Relaxed structures: Fe2As

In Fe2As, every Fe atom was replaced by Cr, Mn, Co or Cu. Each began in the structure of Fe2As, and the atoms and the lattice relaxed within its symmetry.

Fe2As (P4/nmm), spin-polarized, relaxed in PBEsol (GPAW):
{"group": "P4/nmm", "origin": 2, "cell": {"a": 3.59, "c": 5.778}, "sites": [["As", "2c", 0.25, 0.25, 0.269], ["Fe", "2a", 0.25, 0.75, 0], ["Fe", "2c", 0.25, 0.25, 0.6786]]}

Cr2As (P4/nmm), spin-polarized, relaxed in PBEsol (GPAW) (doubtful):
{"group": "P4/nmm", "origin": 2, "cell": {"a": 3.507, "c": 6.232}, "sites": [["As", "2c", 0.25, 0.25, 0.2825], ["Cr", "2a", 0.25, 0.75, 0], ["Cr", "2c", 0.25, 0.25, 0.6686]]}

Mn2As (P4/nmm), spin-polarized, relaxed in PBEsol (GPAW):
{"group": "P4/nmm", "origin": 2, "cell": {"a": 3.557, "c": 6.251}, "sites": [["As", "2c", 0.25, 0.25, 0.2632], ["Mn", "2a", 0.25, 0.75, 0], ["Mn", "2c", 0.25, 0.25, 0.6472]]}
